Relaxed structures: ZrTiO4

Biaxial strain was applied to ZrTiO4 in the (010) plane. Positive strain is tensile. Indices refer to the conventional cell of the ordered crystal (P2/c). The atoms and the rest of the lattice relaxed, so that the only stress is the imposed one.

ZrTiO4 (P2/c), -1% biaxial strain in the (010) plane, relaxed in r2SCAN (VASP):
{"group": "P2/c", "cell": {"a": 4.858, "b": 5.25, "c": 5.002, "beta": 97.4}, "sites": [["O", "4g", 0.2434, 0.4327, 0.5001], ["O", "4g", 0.2608, 0.0801, 0.9098], ["Ti", "2e", 0, 0.3075, 0.75], ["Zr", "2f", 0.5, 0.2356, 0.25]]}

ZrTiO4 (P2/c), -1% biaxial strain in the (010) plane, relaxed in PBEsol (Quantum ESPRESSO):
{"group": "P2/c", "cell": {"a": 4.85, "b": 5.179, "c": 4.994, "beta": 97.93}, "sites": [["O", "4g", 0.2463, 0.4381, 0.5081], ["O", "4g", 0.2607, 0.0745, 0.9066], ["Ti", "2e", 0, 0.3072, 0.75], ["Zr", "2f", 0.5, 0.2368, 0.25]]}

ZrTiO4 (P2/c), -2% biaxial strain in the (010) plane, relaxed in r2SCAN (VASP):
{"group": "P2/c", "cell": {"a": 4.809, "b": 5.312, "c": 4.951, "beta": 97.4}, "sites": [["O", "4g", 0.2428, 0.4306, 0.4961], ["O", "4g", 0.2601, 0.0822, 0.9104], ["Ti", "2e", 0, 0.3089, 0.75], ["Zr", "2f", 0.5, 0.2346, 0.25]]}

ZrTiO4 (P2/c), -2% biaxial strain in the (010) plane, relaxed in PBEsol (Quantum ESPRESSO):
{"group": "P2/c", "cell": {"a": 4.801, "b": 5.239, "c": 4.943, "beta": 97.93}, "sites": [["O", "4g", 0.246, 0.4355, 0.5041], ["O", "4g", 0.26, 0.077, 0.908], ["Ti", "2e", 0, 0.3082, 0.75], ["Zr", "2f", 0.5, 0.2364, 0.25]]}

ZrTiO4 (P2/c), -3% biaxial strain in the (010) plane, relaxed in r2SCAN (VASP):
{"group": "P2/c", "cell": {"a": 4.76, "b": 5.375, "c": 4.901, "beta": 97.4}, "sites": [["O", "4g", 0.2424, 0.429, 0.4927], ["O", "4g", 0.2593, 0.0839, 0.9102], ["Ti", "2e", 0, 0.3103, 0.75], ["Zr", "2f", 0.5, 0.2334, 0.25]]}

ZrTiO4 (P2/c), -3% biaxial strain in the (010) plane, relaxed in PBEsol (Quantum ESPRESSO):
{"group": "P2/c", "cell": {"a": 4.752, "b": 5.299, "c": 4.893, "beta": 97.93}, "sites": [["O", "4g", 0.2457, 0.4337, 0.5007], ["O", "4g", 0.2592, 0.0788, 0.9085], ["Ti", "2e", 0, 0.3094, 0.75], ["Zr", "2f", 0.5, 0.2357, 0.25]]}

ZrTiO4 (P2/c), -3% biaxial strain in the (010) plane, other dimensions held, relaxed in r2SCAN (VASP):
{"group": "P2/c", "cell": {"a": 4.76, "b": 5.19, "c": 4.901, "beta": 97.4}, "sites": [["O", "4g", 0.2469, 0.4376, 0.5062], ["O", "4g", 0.2576, 0.0726, 0.911], ["Ti", "2e", 0, 0.3051, 0.75], ["Zr", "2f", 0.5, 0.2367, 0.25]]}

ZrTiO4 (P2/c), -3% biaxial strain in the (010) plane, other dimensions held, relaxed in PBEsol (Quantum ESPRESSO):
{"group": "P2/c", "cell": {"a": 4.752, "b": 5.123, "c": 4.893, "beta": 97.93}, "sites": [["O", "4g", 0.2488, 0.4408, 0.5116], ["O", "4g", 0.2573, 0.0682, 0.9087], ["Ti", "2e", 0, 0.3056, 0.75], ["Zr", "2f", 0.5, 0.2373, 0.25]]}
